Relaxed structures: WMoN2

Biaxial strain was applied to WMoN2 in the (010) plane. Positive strain is tensile. Indices refer to the conventional cell of the ordered crystal (Pmma). On the hexagonal axes of the simpler crystal in which Mo and W aren't told apart, (010) is of the type {11-20}. The atoms and the rest of the lattice relaxed, so that the only stress is the imposed one.

WMoN2 (Pmma), -1.2% biaxial strain in the (010) plane, relaxed in PBE (VASP):
{"group": "Pmma", "cell": {"a": 5.675, "b": 2.886, "c": 4.891}, "sites": [["Mo", "2d", 0, 0.5, 0.5], ["N", "2e", 0.25, 0, 0.6678], ["N", "2f", 0.25, 0.5, 0.1599], ["W", "2a", 0, 0, 0]]}

WMoN2 (Pmma), +1.2% biaxial strain in the (010) plane, relaxed in PBE (VASP):
{"group": "Pmma", "cell": {"a": 5.813, "b": 2.835, "c": 5.009}, "sites": [["Mo", "2d", 0, 0.5, 0.5], ["N", "2e", 0.25, 0, 0.6739], ["N", "2f", 0.25, 0.5, 0.1649], ["W", "2a", 0, 0, 0]]}

WMoN2 (Pmma), +2.4% biaxial strain in the (010) plane, relaxed in PBE (VASP):
{"group": "Pmma", "cell": {"a": 5.882, "b": 2.814, "c": 5.069}, "sites": [["Mo", "2d", 0, 0.5, 0.5], ["N", "2e", 0.25, 0, 0.6765], ["N", "2f", 0.25, 0.5, 0.1669], ["W", "2a", 0, 0, 0]]}

WMoN2 (Pmma), +2.4% biaxial strain in the (010) plane, other dimensions held, relaxed in PBE (VASP):
{"group": "Pmma", "cell": {"a": 5.882, "b": 2.86, "c": 5.069}, "sites": [["Mo", "2d", 0, 0.5, 0.5], ["N", "2e", 0.25, 0, 0.6748], ["N", "2f", 0.25, 0.5, 0.1644], ["W", "2a", 0, 0, 0]]}
